Monoclinic Cs3BS2O from first principles

This crystal was modelled from Tl3BO3 (P63/m) by replacing Tl by Cs, then replacing 66.7% of the O by S in an ordered pattern.

r2SCAN: meta-GGA DFT (our DFT code), gave the structure
HSE06: hybrid DFT (VASP), at the r2SCAN geometry
PBEsol: plane-wave DFT (our DFT code), relaxed for itself

Computing times, on virtual CPUs of a shared Intel Xeon server
Method | k-points | One run
r2SCAN (our DFT code) | 3×3×7 | 3.5 min on 4 CPUs
PBEsol (our DFT code) | 3×3×7 | 2.9 min on 2 CPUs
r2SCAN+D3(BJ) (our DFT code) | 3×3×7 | 3.9 min on 2 CPUs
DD-r2SCANH (VASP) | 2×2×4 | not given
HSE06 (VASP) | 2×2×4 | not given
One run is the wall time to compute the 14-atom cell from scratch, at fixed geometry with those k-points, plus any analysis of its bands, orbitals and charges, which differs between methods. One run of DD-r2SCANH (VASP) leaves out the run for its permittivity. Semilocal runs correct the energies, forces and stresses of HSE06 (VASP) for a coarse k-mesh, and a single run's time leaves them out.

An atom moved by 0.8 Å as the cell relaxed, so its bonds may not be those that it was built with. The formation energy's elemental references include the S8 molecule. The HSE06 k-mesh is coarse, which can put its gap about 0.05 eV off.

The crystal is monoclinic, Pm (No. 6), with a = 12.375 Å, b = 4.812 Å, c = 12.565 Å, β = 118.7°. Its sites are B 1a (0.6564, 0, 0.3026), 1b (0.3300, 1/2, 0.6794); S 1a (0.8207, 0, 0.3343), 1b (0.1916, 1/2, 0.7055), 1a (0.6293, 0, 0.4386), 1b (0.4872, 1/2, 0.8191); O 1b (0.3181, 1/2, 0.5690), 1a (0.5616, 0, 0.1906); Cs 1a (0.5055, 0, 0.6322), 1b (0.4450, 1/2, 0.2553), 1b (0.6939, 1/2, 0.1161), 1a (0.3585, 0, 0.9172), 1a (0.1358, 0, 0.4866), 1b (0.8664, 1/2, 0.5535).

Band gap (eV): r2SCAN gives 2.00, HSE06 gives 2.28, PBEsol gives 1.65
Formation energy (eV/atom): r2SCAN gives −1.508, PBEsol gives −1.368
Volume per atom (Å³): r2SCAN gives 46.89, PBEsol gives 44.74
Harmonic-mean electron mass (m_e): r2SCAN gives 0.725

In r2SCAN the gap is direct; the valence edge is mainly S p. The hybrid DD-r2SCANH in the program VASP disagrees on the band gap, giving 4.20 eV. HLE16 in the program VASP disagrees on the harmonic-mean electron mass, giving 1.224 m_e.

At 0 K, r2SCAN finds a vibration that is very soft or unstable.